Relaxed structures: Bi4Sb2Te9

Sheets with different numbers of (001) layers were taken from layered Bi4Sb2Te9, stacked as in the bulk. Indices refer to the conventional cell of the ordered crystal (C2/m). On the hexagonal axes of the simpler crystal in which Sb and Bi aren't told apart, (001) is of the type {0001}. Each sheet stands free in vacuum, and its atoms and in-plane lattice relaxed.

Bi4Sb2Te9 (C2/m), relaxed in PBE+D3(BJ) (VASP):
{"group": "C2/m", "cell": {"a": 22.587, "b": 4.346, "c": 10.376, "beta": 103.89}, "sites": [["Bi", "4i", 0.0322, 0.5, 0.7972], ["Bi", "4i", 0.2009, 0, 0.8034], ["Sb", "4i", 0.1327, 0, 0.1972], ["Te", "2a", 0, 0, 0], ["Te", "4i", 0.0704, 0, 0.6244], ["Te", "4i", 0.1004, 0.5, 0.3688], ["Te", "4i", 0.165, 0.5, 0.0022], ["Te", "4i", 0.2405, 0.5, 0.633]]}

A sheet of Bi4Sb2Te9 (C2/m), 1 layer, relaxed in PBE+D3(BJ) (VASP):
15
Lattice="4.3083 0 0 -2.1542 11.2198 0 0 0 20.5586" pbc="T T F"
Te 0 2.499 6.468
Te 2.154 6.32 6.541
Te 0 9.882 6.556
Bi 2.154 1.231 8.223
Bi 0 4.991 8.261
Sb 2.154 8.727 8.281
Te 0 0 10.279
Te 2.154 3.714 10.298
Te 0 7.506 10.261
Sb 0 2.493 12.278
Bi 2.154 6.229 12.297
Bi 0 9.989 12.335
Te 2.154 1.338 14.003
Te 0 4.9 14.018
Te 2.154 8.721 14.091

A sheet of Bi4Sb2Te9 (C2/m), 2 layers, relaxed in PBE+D3(BJ) (VASP):
30
Lattice="4.3252 0 0 -2.1626 11.2514 0 0 0 30.6605" pbc="T T F"
Te 0 2.497 6.461
Te 2.163 6.331 6.536
Te 0 9.902 6.546
Bi 2.163 1.229 8.207
Bi 0 5.001 8.247
Sb 2.163 8.75 8.263
Te 0 7.524 10.237
Te 2.163 3.707 10.278
Te 2.163 11.244 10.266
Sb 0 2.494 12.251
Bi 2.163 6.242 12.252
Bi 0 10.017 12.307
Te 2.163 1.335 13.988
Te 0 4.922 13.977
Te 2.163 8.728 14.063
Te 0 0.014 16.598
Te 2.163 3.82 16.683
Te 0 7.407 16.673
Bi 0 2.5 18.409
Sb 2.163 6.247 18.41
Bi 0 9.976 18.354
Te 2.163 1.217 20.423
Te 0 5.034 20.382
Te 2.163 8.749 20.394
Bi 2.163 3.741 22.414
Sb 2.163 11.243 22.398
Bi 0 7.513 22.454
Te 0 2.411 24.124
Te 0 10.091 24.114
Te 2.163 6.245 24.199
